Relaxed structures: GeScInSe4

Biaxial strain was applied to GeScInSe4 in the (001) plane. Positive strain is tensile. Indices refer to the conventional cell of the ordered crystal (I-4m2). The atoms and the rest of the lattice relaxed, so that the only stress is the imposed one.

GeScInSe4 (I-4m2), unstable to distortion according to a learned potential, relaxed in LAK (VASP):
{"group": "I-4m2", "cell": {"a": 5.632, "c": 11.21}, "sites": [["Ge", "2a", 0, 0, 0], ["In", "2b", 0, 0, 0.5], ["Sc", "2d", 0, 0.5, 0.75], ["Se", "4e", 0, 0, 0.2525], ["Se", "4f", 0, 0.5, 0.5096]]}

GeScInSe4 (I-4m2), unstable to distortion according to a learned potential, relaxed in revPBE (SIESTA):
{"group": "I-4m2", "cell": {"a": 5.672, "c": 11.386}, "sites": [["Ge", "2a", 0, 0, 0], ["In", "2b", 0, 0, 0.5], ["Sc", "2d", 0, 0.5, 0.75], ["Se", "4e", 0, 0, 0.2484], ["Se", "4f", 0, 0.5, 0.5111]]}

GeScInSe4 (I-4m2), +1% biaxial strain in the (001) plane, relaxed in PBEsol (GPAW):
{"group": "I-4m2", "cell": {"a": 5.528, "c": 10.892}, "sites": [["Ge", "2a", 0, 0, 0], ["In", "2b", 0, 0, 0.5], ["Sc", "2d", 0, 0.5, 0.75], ["Se", "4e", 0, 0, 0.2462], ["Se", "4f", 0, 0.5, 0.5044]]}

GeScInSe4 (I-4m2), +1% biaxial strain in the (001) plane, relaxed in revPBE (SIESTA):
{"group": "I-4m2", "cell": {"a": 5.729, "c": 11.328}, "sites": [["Ge", "2a", 0, 0, 0], ["In", "2b", 0, 0, 0.5], ["Sc", "2d", 0, 0.5, 0.75], ["Se", "4e", 0, 0, 0.2489], ["Se", "4f", 0, 0.5, 0.5107]]}

GeScInSe4 (I-4m2), +2% biaxial strain in the (001) plane, relaxed in PBEsol (GPAW):
{"group": "I-4m2", "cell": {"a": 5.583, "c": 10.845}, "sites": [["Ge", "2a", 0, 0, 0], ["In", "2b", 0, 0, 0.5], ["Sc", "2d", 0, 0.5, 0.75], ["Se", "4e", 0, 0, 0.2467], ["Se", "4f", 0, 0.5, 0.5042]]}

GeScInSe4 (I-4m2), +2% biaxial strain in the (001) plane, relaxed in revPBE (SIESTA):
{"group": "I-4m2", "cell": {"a": 5.785, "c": 11.273}, "sites": [["Ge", "2a", 0, 0, 0], ["In", "2b", 0, 0, 0.5], ["Sc", "2d", 0, 0.5, 0.75], ["Se", "4e", 0, 0, 0.2494], ["Se", "4f", 0, 0.5, 0.5104]]}

GeScInSe4 (I-4m2), +3% biaxial strain in the (001) plane, relaxed in PBEsol (GPAW):
{"group": "I-4m2", "cell": {"a": 5.637, "c": 10.799}, "sites": [["Ge", "2a", 0, 0, 0], ["In", "2b", 0, 0, 0.5], ["Sc", "2d", 0, 0.5, 0.75], ["Se", "4e", 0, 0, 0.2471], ["Se", "4f", 0, 0.5, 0.504]]}

GeScInSe4 (I-4m2), +3% biaxial strain in the (001) plane, relaxed in revPBE (SIESTA):
{"group": "I-4m2", "cell": {"a": 5.842, "c": 11.222}, "sites": [["Ge", "2a", 0, 0, 0], ["In", "2b", 0, 0, 0.5], ["Sc", "2d", 0, 0.5, 0.75], ["Se", "4e", 0, 0, 0.2498], ["Se", "4f", 0, 0.5, 0.5101]]}

GeScInSe4 (I-4m2), +3% biaxial strain in the (001) plane, other dimensions held, relaxed in PBEsol (GPAW):
{"group": "I-4m2", "cell": {"a": 5.637, "c": 10.942}, "sites": [["Ge", "2a", 0, 0, 0], ["In", "2b", 0, 0, 0.5], ["Sc", "2d", 0, 0.5, 0.75], ["Se", "4e", 0, 0, 0.2473], ["Se", "4f", 0, 0.5, 0.5064]]}

GeScInSe4 (I-4m2), +3% biaxial strain in the (001) plane, other dimensions held, relaxed in revPBE (SIESTA):
{"group": "I-4m2", "cell": {"a": 5.842, "c": 11.386}, "sites": [["Ge", "2a", 0, 0, 0], ["In", "2b", 0, 0, 0.5], ["Sc", "2d", 0, 0.5, 0.75], ["Se", "4e", 0, 0, 0.2499], ["Se", "4f", 0, 0.5, 0.5127]]}
